Relaxed structures: BaPt3As

In BaPt3As, one Pt atom in 18 (9-fold site) was replaced by Pd or Au. All runs used one cell of 30 atoms, in which the atoms and the lattice relaxed.

BaPt3As (C2/c), relaxed in r2SCAN:
{"group": "C2/c", "cell": {"a": 6.398, "b": 10.76, "c": 5.921, "beta": 90.02}, "sites": [["As", "4e", 0, 0.0899, 0.25], ["Ba", "4e", 0, 0.2413, 0.75], ["Pt", "4e", 0, 0.3147, 0.25], ["Pt", "8f", 0.2159, 0.5, 0]]}

BaPt3As (C2/c), relaxed in PBEsol:
{"group": "C2/c", "cell": {"a": 6.381, "b": 10.67, "c": 5.827, "beta": 90.02}, "sites": [["As", "4e", 0, 0.0897, 0.75], ["Ba", "4e", 0, 0.2409, 0.25], ["Pt", "4e", 0, 0.3158, 0.75], ["Pt", "8f", 0.2138, 0.4999, 0.4997]]}

BaPt3As (C2/c), relaxed in HSE06:
{"group": "C2/c", "cell": {"a": 6.431, "b": 10.689, "c": 5.877, "beta": 90.05}, "sites": [["As", "4e", 0, 0.0852, 0.25], ["Ba", "4e", 0, 0.2417, 0.75], ["Pt", "4e", 0, 0.3114, 0.25], ["Pt", "8f", 0.2165, 0.5, 0.9995]]}

Pd substituting for Pt (9-fold site) in BaPt3As (C2/c), 1 in 18, relaxed in r2SCAN:
30
Lattice="-3.1967 -5.3899 -5.9147 -3.1967 5.3899 -5.9147 6.3921 0 -5.9139" pbc="T T T"
Pt -1.82 0.004 -14.789
As -0.005 -0.971 -13.318
Ba 0.003 2.601 -13.305
Pt -4.573 0.005 -11.83
Pt -1.815 0.004 -11.827
Pt 1.802 -0.012 -11.822
Ba -0.001 -2.6 -10.35
Pt -3.201 -2.001 -10.358
As -0.001 0.98 -10.35
Ba 3.193 2.781 -10.375
Pt -0.001 3.398 -10.35
As 3.2 -4.421 -10.346
Pt 3.199 -2.001 -10.343
Pt -4.575 -0.016 -8.876
Pt -1.804 -0.012 -8.879
Pt 1.813 0.004 -8.873
Pt 4.571 0.005 -8.871
Pt 0.011 -3.387 -7.383
Ba -3.197 -2.784 -7.393
As 0.003 -0.971 -7.382
Pd -3.197 1.968 -7.393
Pt 3.185 2.003 -7.403
Ba -0.004 2.601 -7.395
As -3.197 4.452 -7.393
Pt -1.819 -0.016 -5.911
Pt 1.819 0.004 -5.912
Pt 4.58 0.011 -5.912
Ba 0.002 -2.609 -4.411
As -0.005 0.969 -4.44
Pt 1.812 0.011 -2.959

Pd substituting for Pt (9-fold site) in BaPt3As (C2/c), 1 in 18, relaxed in PBEsol:
30
Lattice="-3.1882 -5.3411 -5.8169 -3.1882 5.3411 -5.8169 6.3806 0 -5.8191" pbc="T T T"
Pt -1.823 0.005 -14.549
As -0.002 -0.958 -13.097
Ba 0.003 2.574 -13.087
Pt -4.548 0.005 -11.635
Pt -1.822 0.001 -11.633
Pt 1.822 -0.008 -11.633
As 3.197 -4.384 -10.178
Ba 0.002 -2.571 -10.181
Pt -3.191 -1.97 -10.186
Pt 3.196 -1.97 -10.176
As 0.002 0.963 -10.181
Ba 3.19 2.758 -10.204
Pt 0.002 3.377 -10.181
Pt -4.55 -0.013 -8.724
Pt -1.817 -0.008 -8.728
Pt 1.827 0.001 -8.729
Pt 4.553 0.005 -8.727
Pt 0.011 -3.37 -7.264
Ba -3.188 -2.763 -7.271
As 0.007 -0.958 -7.265
Pd -3.188 1.948 -7.271
Pt 3.182 1.971 -7.281
Ba 0.002 2.574 -7.274
As -3.188 4.406 -7.271
Pt -1.825 -0.013 -5.818
Pt 1.828 0.005 -5.813
Pt 4.557 0.007 -5.819
As -0.004 0.957 -4.366
Ba 0.004 -2.583 -4.341
Pt 1.824 0.007 -2.909

Pd substituting for Pt (9-fold site) in BaPt3As (C2/c), 1 in 18, relaxed in HSE06:
30
Lattice="-3.2194 -5.3527 -5.8692 -3.2194 5.3527 -5.8692 6.4307 0 -5.8647" pbc="T T T"
Pt -1.828 0.005 -14.663
As -0.007 -0.909 -13.203
Ba -0.006 2.587 -13.199
Pt -4.61 0.008 -11.744
Pt -1.832 0.004 -11.732
Pt 1.814 -0.017 -11.725
As 3.214 -4.444 -10.268
Ba -0.005 -2.587 -10.268
Pt -3.229 -2.024 -10.278
Pt 3.219 -2.024 -10.259
As -0.005 0.918 -10.268
Ba 3.207 2.756 -10.292
Pt -0.005 3.341 -10.268
Pt -4.62 -0.022 -8.812
Pt -1.823 -0.017 -8.812
Pt 1.822 0.004 -8.805
Pt 4.6 0.008 -8.793
Pt 0.004 -3.326 -7.325
Ba -3.22 -2.759 -7.336
As -0.003 -0.909 -7.334
Pd -3.22 1.993 -7.336
Pt 3.206 2.027 -7.342
Ba -0.004 2.587 -7.338
Pt -1.82 -0.022 -5.861
Pt 1.818 0.005 -5.874
Pt 4.603 0.014 -5.86
Ba 0.002 -2.597 -4.375
As -0.004 0.909 -4.4
Pt 1.826 0.014 -2.939
As -0.001 -0.874 -1.467

Au substituting for Pt (9-fold site) in BaPt3As (C2/c), 1 in 18, relaxed in r2SCAN:
30
Lattice="-3.2077 -5.3971 -5.9303 -3.2077 5.3971 -5.9303 6.4155 0 -5.9303" pbc="T T T"
Pt -1.812 0.005 -14.806
As 0.026 -0.96 -13.33
Ba -0.034 2.612 -13.338
Pt -4.568 0.008 -11.868
Pt -1.823 0.01 -11.872
Pt 1.818 -0.028 -11.782
As 3.199 -4.436 -10.395
Ba 0 -2.607 -10.378
Pt -3.217 -2.023 -10.398
Pt 3.217 -2.023 -10.358
As 0 0.993 -10.378
Ba 3.204 2.825 -10.357
Pt 0 3.412 -10.378
Pt -1.817 -0.028 -8.974
Pt -4.608 -0.039 -8.949
Pt 1.823 0.01 -8.884
Pt 4.568 0.008 -8.888
Pt -0.004 -3.384 -7.413
Ba -3.208 -2.774 -7.413
As -0.026 -0.96 -7.426
Au -3.208 1.874 -7.413
Pt 3.211 2.013 -7.413
Ba 0.035 2.612 -7.418
Pt 1.812 0.005 -5.95
Pt -1.807 -0.039 -5.876
Pt 4.564 0.009 -5.925
Ba 0.004 -2.573 -4.469
As 0.009 0.961 -4.431
Pt 1.852 0.009 -2.97
As 0 -0.888 -1.483

Au substituting for Pt (9-fold site) in BaPt3As (C2/c), 1 in 18, relaxed in PBEsol:
30
Lattice="-3.1959 -5.3523 -5.8311 -3.1959 5.3523 -5.8311 6.3988 0 -5.8347" pbc="T T T"
Pt -1.817 0.004 -14.573
As 0.014 -0.957 -13.11
Ba -0.034 2.587 -13.118
Pt -4.542 0.008 -11.66
Pt -1.825 0.005 -11.664
Pt 1.83 -0.025 -11.623
As 3.2 -4.398 -10.216
Ba 0.004 -2.58 -10.207
Pt -3.203 -1.988 -10.222
Pt 3.211 -1.988 -10.191
As 0.004 0.972 -10.207
Ba 3.201 2.804 -10.182
Pt 0.004 3.387 -10.207
Pt -4.574 -0.034 -8.769
Pt -1.822 -0.025 -8.791
Pt 4.55 0.008 -8.753
Pt 1.833 0.005 -8.749
Pt 0.001 -3.378 -7.292
Ba -3.195 -2.764 -7.289
As -0.006 -0.957 -7.303
Au -3.195 1.896 -7.289
Pt 3.203 1.975 -7.29
Ba 0.043 2.587 -7.295
Pt -1.817 -0.034 -5.809
Pt 1.825 0.004 -5.84
Pt 4.547 0.004 -5.828
Ba 0.003 -2.548 -4.4
As 0.004 0.955 -4.367
Pt 1.853 0.004 -2.923
As 0.001 -0.881 -1.458

Au substituting for Pt (9-fold site) in BaPt3As (C2/c), 1 in 18, relaxed in HSE06:
30
Lattice="-3.2255 -5.362 -5.8945 -3.2255 5.362 -5.8945 6.4442 0 -5.8906" pbc="T T T"
Pt -1.821 0.002 -14.717
Ba -0.055 2.601 -13.254
As 0.006 -0.916 -13.24
Pt -4.616 0.007 -11.79
Pt -1.837 0.006 -11.79
Pt 1.82 -0.023 -11.735
As 3.21 -4.446 -10.323
Ba -0.004 -2.59 -10.313
Pt -3.241 -2.031 -10.329
Pt 3.233 -2.031 -10.298
As -0.004 0.929 -10.313
Ba 3.215 2.798 -10.279
Pt -0.004 3.352 -10.313
Pt -4.648 -0.028 -8.873
Pt -1.828 -0.023 -8.891
Pt 1.829 0.006 -8.836
Pt 4.608 0.007 -8.836
Pt -0.011 -3.342 -7.371
Ba -3.226 -2.748 -7.368
As -0.014 -0.916 -7.387
Au -3.226 1.904 -7.368
Pt 3.228 2.02 -7.361
Ba 0.047 2.601 -7.372
Pt -1.804 -0.028 -5.862
Pt 1.813 0.002 -5.91
Pt 4.598 0.007 -5.882
Ba 0.002 -2.564 -4.453
As 0.007 0.916 -4.409
Pt 1.845 0.007 -2.956
As -0.001 -0.839 -1.473
